Relaxed structures: GaAl3As4

One point defect at a time was put into GaAl3As4: Al vacancy (site 3 of 6); Ga vacancy (site 2 of 2); As vacancy (site 6 of 8). The perfect cell has 48 atoms. Its lattice was held, and the atoms relaxed.

A neutral Al vacancy (site 3 of 6) in GaAl3As4 (R3m), 48-atom cell, relaxed in r2SCAN:
47
Lattice="-6.0202 3.4758 0 0 6.9515 0 2.0067 -1.1586 -26.2089" pbc="T T T"
Ga 2.006 -1.158 -26.205
Ga -0.001 2.316 -26.205
Ga -2.006 5.794 -26.205
As -2.007 1.159 -25.377
As -4.013 4.635 -25.381
As 0 4.634 -25.381
Ga -2.008 1.159 -22.915
Ga -4.014 4.635 -22.921
Ga -0.001 4.635 -22.921
As 0.002 -0.001 -22.092
As -2.007 3.479 -22.091
As -4.017 6.95 -22.091
Al -0.001 0.001 -19.617
Al -2.008 3.477 -19.616
Al -4.015 6.952 -19.616
As -4.008 2.314 -18.807
As -0.008 2.314 -18.806
As -2.008 5.802 -18.806
Al -3.986 2.302 -16.315
Al -0.03 2.301 -16.313
Al -2.008 5.827 -16.313
As -4.015 4.635 -15.559
As -0.001 4.635 -15.559
As -2.009 1.16 -15.442
Al -4.014 4.633 -13.098
Al 0.001 4.635 -13.098
As -0.123 0.071 -12.356
As -2.006 3.334 -12.357
As -3.891 7.022 -12.357
Al -0.015 0.008 -9.901
Al -2.005 3.455 -9.901
Al -3.995 6.96 -9.901
As -4.016 2.319 -9.044
As 0.007 2.319 -9.045
As -2.005 5.786 -9.045
Al -4.016 2.319 -6.583
Al 0.006 2.319 -6.584
Al -2.005 5.787 -6.584
As -2.005 1.158 -5.754
As -4.012 4.634 -5.744
As 0.001 4.633 -5.744
Al -2.006 1.158 -3.286
Al -4.013 4.634 -3.281
Al 0 4.634 -3.281
As 0 0 -2.46
As -2.007 3.474 -2.46
As -4.012 6.952 -2.46

A neutral Al vacancy (site 3 of 6) in GaAl3As4 (R3m), 48-atom cell, relaxed in PBEsol:
47
Lattice="-6.0159 3.4733 0 0 6.9465 0 2.0053 -1.1578 -26.1866" pbc="T T T"
Ga 2.005 -1.157 -26.181
Ga -0.001 2.314 -26.181
Ga -2.005 5.791 -26.181
As -4.011 4.631 -25.355
As 0 4.631 -25.355
As -2.006 1.158 -25.348
Ga -2.007 1.159 -22.882
Ga -4.011 4.632 -22.893
Ga -0.001 4.631 -22.893
As 0.003 -0.002 -22.06
As -2.006 3.479 -22.059
As -4.016 6.944 -22.059
Al 0.002 -0.001 -19.58
Al -2.006 3.478 -19.579
Al -4.015 6.945 -19.579
As -4 2.31 -18.761
As -0.013 2.309 -18.761
As -2.006 5.803 -18.761
Al -3.956 2.284 -16.267
Al -0.057 2.284 -16.266
Al -2.006 5.854 -16.266
As -4.012 4.632 -15.536
As -0.001 4.632 -15.536
As -2.007 1.159 -15.263
Al -4.01 4.631 -13.075
Al 0.001 4.631 -13.075
As -0.189 0.109 -12.396
As -2.005 3.253 -12.397
As -3.82 7.056 -12.397
Al -0.019 0.011 -9.934
Al -2.004 3.448 -9.933
Al -3.988 6.958 -9.933
As -4.017 2.319 -9.069
As 0.01 2.319 -9.07
As -2.004 5.778 -9.07
Al -4.015 2.318 -6.603
Al 0.007 2.319 -6.604
Al -2.004 5.781 -6.604
As -2.004 1.157 -5.772
As -4.009 4.631 -5.756
As 0.001 4.63 -5.756
Al -2.005 1.157 -3.299
Al -4.01 4.631 -3.289
Al 0 4.631 -3.289
As 0 0 -2.46
As -2.006 3.471 -2.461
As -4.009 6.948 -2.461

A neutral Ga vacancy (site 2 of 2) in GaAl3As4 (R3m), 48-atom cell, relaxed in r2SCAN:
47
Lattice="-6.0202 3.4758 0 0 6.9515 0 2.0067 -1.1586 -26.2089" pbc="T T T"
Ga -3.971 2.292 -26.124
Ga -0.045 2.292 -26.123
Ga -2.008 5.844 -26.123
As -4.014 4.635 -25.373
As -0.001 4.635 -25.373
As -2.008 1.159 -25.163
Ga -4.013 4.634 -22.918
Ga 0 4.634 -22.918
As -0.142 0.082 -22.22
As -2.006 3.311 -22.221
As -3.871 7.033 -22.221
Al -0.016 0.009 -19.752
Al -2.006 3.455 -19.752
Al -3.995 6.961 -19.752
As -4.019 2.32 -18.899
As 0.007 2.32 -18.899
As -2.006 5.785 -18.899
Al -4.017 2.319 -16.432
Al 0.005 2.319 -16.433
Al -2.006 5.787 -16.433
As -2.006 1.158 -15.603
As -4.013 4.634 -15.592
As 0.001 4.634 -15.592
Al -2.006 1.158 -13.133
Al -4.013 4.634 -13.127
Al 0 4.634 -13.127
As 0 0 -12.295
As -2.007 3.474 -12.295
As -4.012 6.952 -12.295
Al 0 0 -9.826
Al -2.007 3.475 -9.826
Al -4.013 6.952 -9.826
As -4.014 2.317 -8.991
As 0 2.317 -8.995
As -2.007 5.793 -8.995
Al -4.014 2.318 -6.518
Al 0 2.318 -6.525
Al -2.007 5.793 -6.525
As -2.005 1.157 -5.694
As -4.014 4.638 -5.693
As -0.003 4.633 -5.693
Al -2.006 1.158 -3.216
Al -4.014 4.637 -3.215
Al -0.002 4.634 -3.215
As 0.008 -0.005 -2.402
As -2.017 3.471 -2.402
As -4.014 6.962 -2.402

A neutral Ga vacancy (site 2 of 2) in GaAl3As4 (R3m), 48-atom cell, relaxed in PBEsol:
47
Lattice="-6.0159 3.4733 0 0 6.9465 0 2.0053 -1.1578 -26.1866" pbc="T T T"
Ga -3.942 2.276 -26.066
Ga -0.07 2.276 -26.066
Ga -2.006 5.869 -26.066
As -4.011 4.631 -25.335
As 0 4.631 -25.335
As -2.006 1.158 -24.984
Ga -4.01 4.631 -22.883
Ga 0 4.631 -22.883
As -0.199 0.115 -22.252
As -2.005 3.242 -22.252
As -3.81 7.062 -22.252
Al -0.021 0.012 -19.777
Al -2.004 3.447 -19.777
Al -3.987 6.959 -19.777
As -4.02 2.321 -18.917
As 0.011 2.321 -18.918
As -2.004 5.776 -18.918
Al -4.016 2.319 -16.446
Al 0.007 2.319 -16.447
Al -2.005 5.781 -16.447
As -2.004 1.157 -15.615
As -4.01 4.631 -15.598
As 0.001 4.63 -15.598
Al -2.005 1.157 -13.14
Al -4.01 4.631 -13.129
Al 0 4.631 -13.129
As -0.001 0 -12.292
As -2.006 3.471 -12.292
As -4.009 6.948 -12.292
Al 0 0 -9.82
Al -2.007 3.472 -9.82
Al -4.01 6.949 -9.82
As -4.012 2.316 -8.976
As 0 2.316 -8.984
As -2.006 5.788 -8.984
Al -4.012 2.316 -6.498
Al 0 2.316 -6.51
Al -2.006 5.789 -6.51
As -2.002 1.156 -5.671
As -4.011 4.636 -5.67
As -0.005 4.629 -5.67
Al -2.002 1.156 -3.189
Al -4.011 4.637 -3.189
Al -0.005 4.629 -3.189
As 0.013 -0.007 -2.364
As -2.02 3.466 -2.364
As -4.011 6.963 -2.364

A neutral As vacancy (site 6 of 8) in GaAl3As4 (R3m), 48-atom cell, spin-polarized, relaxed in r2SCAN:
47
Lattice="-6.0202 3.4758 0 0 6.9515 0 2.0067 -1.1586 -26.2089" pbc="T T T"
As -3.995 4.625 -25.427
As 0.022 4.622 -25.444
As -1.989 8.099 -25.427
Ga -2.001 1.156 -22.959
Ga -4.008 4.631 -22.959
Ga 0.007 4.63 -22.97
As -2.001 3.476 -22.118
As -4.01 6.949 -22.119
As 0.003 6.947 -22.118
Al -2.016 3.485 -19.64
Al -4.023 6.957 -19.643
Al -0.013 6.955 -19.64
As -4.024 2.324 -18.806
As -0.011 2.323 -18.806
As -2.022 5.801 -18.791
Al -4.038 2.332 -16.33
Al -0.025 2.331 -16.33
Al -2.038 5.811 -16.307
As -2.031 1.188 -15.477
As -4.051 4.641 -15.477
As -0.025 4.649 -15.489
Al -2.037 1.204 -12.996
Al -4.068 4.638 -12.996
Al -0.052 4.664 -13.013
As -4.037 6.965 -12.217
As -2.048 3.542 -12.129
As -0.078 6.954 -12.129
Al -3.958 6.919 -9.762
Al -2.048 3.684 -9.627
Al -0.201 6.883 -9.627
As -0.024 2.344 -9.004
As -4.048 9.276 -9.004
Al -1.906 5.735 -6.968
Al 0.054 2.292 -6.571
Al -3.964 9.234 -6.571
As -3.896 4.639 -5.869
As -1.952 8.006 -5.869
As 0.013 4.627 -5.82
Al -3.944 4.633 -3.382
Al 0.008 4.63 -3.35
Al -1.971 8.051 -3.382
As 0.054 -0.005 -2.539
As -1.975 3.431 -2.539
As -3.992 6.939 -2.534
Ga -5.993 3.47 -0.062
Ga -1.988 3.455 -0.062
Ga -3.995 6.941 -0.058

A neutral As vacancy (site 6 of 8) in GaAl3As4 (R3m), 48-atom cell, spin-polarized, relaxed in PBEsol:
47
Lattice="-6.0159 3.4733 0 0 6.9465 0 2.0053 -1.1578 -26.1866" pbc="T T T"
As -3.992 4.621 -25.41
As 0.023 4.618 -25.432
As -1.987 8.093 -25.41
Ga 0.008 4.626 -22.958
Ga -1.999 1.155 -22.943
Ga -4.005 4.627 -22.943
As -1.998 3.473 -22.103
As -4.006 6.944 -22.104
As 0.004 6.94 -22.103
Al -2.014 3.484 -19.624
Al -0.013 6.949 -19.624
Al -4.019 6.951 -19.627
As -4.021 2.322 -18.787
As -0.01 2.321 -18.787
As -2.02 5.797 -18.766
Al -4.035 2.33 -16.31
Al -0.025 2.33 -16.31
Al -2.036 5.807 -16.28
As -2.029 1.19 -15.451
As -4.05 4.636 -15.451
As -0.023 4.644 -15.462
Al -2.034 1.207 -12.968
Al -4.068 4.631 -12.968
Al -0.055 4.663 -12.984
As -4.032 6.959 -12.192
As -2.049 3.544 -12.09
As -0.083 6.949 -12.09
Al -3.928 6.899 -9.734
Al -2.061 3.722 -9.588
Al -0.243 6.87 -9.588
As -0.028 2.352 -9
As -4.056 9.268 -9
Al -1.898 5.727 -7.031
Al 0.061 2.289 -6.567
Al -3.958 9.223 -6.567
As -3.874 4.64 -5.885
As -1.945 7.982 -5.885
As 0.003 4.629 -5.828
Al -3.934 4.633 -3.397
Al 0.003 4.629 -3.359
Al -1.968 8.037 -3.397
As 0.06 -0.001 -2.546
As -1.974 3.422 -2.546
As -3.992 6.936 -2.541
Ga -5.987 3.469 -0.07
Ga -1.987 3.45 -0.07
Ga -3.993 6.936 -0.066
